Relaxed structures: Ag4WO4

Films of Ag4WO4 were cut with (001) or (110) faces. Each has the bulk's composition, and bare surfaces. Indices refer to the conventional cell of the ordered crystal (I4/mmm). The in-plane lattice was held at the bulk's, and all atoms relaxed.

Ag4WO4 (I4/mmm), relaxed in PBE (CP2K):
{"group": "I4/mmm", "cell": {"a": 7.219, "c": 5.086}, "sites": [["Ag", "8j", 0, 0.2668, 0.5], ["O", "8i", 0, 0.2613, 0], ["W", "2a", 0, 0, 0]]}

The (001) surface of Ag4WO4 (I4/mmm), 9.7 Å film, relaxed in PBE (CP2K):
36
Lattice="7.22 0 0 0 7.22 0 0 0 20.2842" pbc="T T F"
O 3.61 1.757 6.186
O 1.757 3.61 6.186
O 5.463 3.61 6.186
O 3.61 5.463 6.186
Ag 1.979 0 6.3
Ag 5.241 0 6.3
Ag 0 1.979 6.3
Ag 0 5.241 6.3
W 3.61 3.61 6.509
W 0 0 8.531
Ag 3.61 1.669 8.805
Ag 1.669 3.61 8.805
Ag 5.551 3.61 8.805
Ag 3.61 5.551 8.805
O 1.835 0 8.921
O 5.386 0 8.921
O 0 1.835 8.921
O 0 5.386 8.921
O 3.61 1.775 11.363
O 1.775 3.61 11.363
O 5.445 3.61 11.363
O 3.61 5.445 11.363
Ag 1.941 0 11.48
Ag 5.28 0 11.48
Ag 0 1.941 11.48
Ag 0 5.28 11.48
W 3.61 3.61 11.753
W 0 0 13.776
Ag 3.61 1.631 13.984
Ag 1.631 3.61 13.984
Ag 5.589 3.61 13.984
Ag 3.61 5.589 13.984
O 1.853 0 14.098
O 5.367 0 14.098
O 0 1.853 14.098
O 0 5.367 14.098

The (110) surface of Ag4WO4 (I4/mmm), 9.9 Å film, relaxed in r2SCAN (VASP):
18
Lattice="4.9563 0 0 -2.4781 5.0776 0 0 0 20.6021" pbc="T T F"
O 2.478 1.391 6.342
O 0 3.687 6.342
Ag 0 1.373 6.545
Ag 2.478 3.704 6.545
W 2.478 0 7.582
O 2.478 1.306 8.998
O 0 3.771 8.998
Ag 0 1.367 9.263
Ag 2.478 3.71 9.263
Ag 2.478 1.367 11.339
Ag 0 3.71 11.339
O 0 1.306 11.604
O 2.478 3.771 11.604
W 0 0 13.02
Ag 2.478 1.373 14.058
Ag 0 3.704 14.058
O 0 1.391 14.26
O 2.478 3.687 14.26

The (110) surface of Ag4WO4 (I4/mmm), 9.9 Å film, relaxed in LDA (Quantum ESPRESSO):
18
Lattice="4.8329 0 0 -2.4164 4.9725 0 0 0 20.6021" pbc="T T F"
O 2.416 1.405 6.396
O 0 3.567 6.396
Ag 0 1.334 6.643
Ag 2.416 3.639 6.643
W 2.416 0 7.61
O 2.416 1.292 9.031
O 0 3.681 9.031
Ag 0 1.336 9.297
Ag 2.416 3.637 9.297
Ag 2.416 1.336 11.305
Ag 0 3.637 11.305
O 0 1.292 11.571
O 2.416 3.681 11.571
W 0 0 12.992
Ag 2.416 1.334 13.959
Ag 0 3.639 13.959
O 0 1.405 14.206
O 2.416 3.567 14.206

The (110) surface of Ag4WO4 (I4/mmm), 9.9 Å film, relaxed in PBE (CP2K):
18
Lattice="5.0859 0 0 -2.5429 5.1053 0 0 0 20.6021" pbc="T T F"
O 2.543 1.386 6.34
O 0 3.719 6.34
Ag 0 1.378 6.532
Ag 2.543 3.727 6.532
W 2.543 0 7.572
O 2.543 1.303 8.986
O 0 3.803 8.986
Ag 0 1.372 9.264
Ag 2.543 3.734 9.264
Ag 2.543 1.372 11.339
Ag 0 3.734 11.339
O 0 1.303 11.616
O 2.543 3.803 11.616
W 0 0 13.031
Ag 2.543 1.378 14.07
Ag 0 3.727 14.07
O 0 1.386 14.262
O 2.543 3.719 14.262
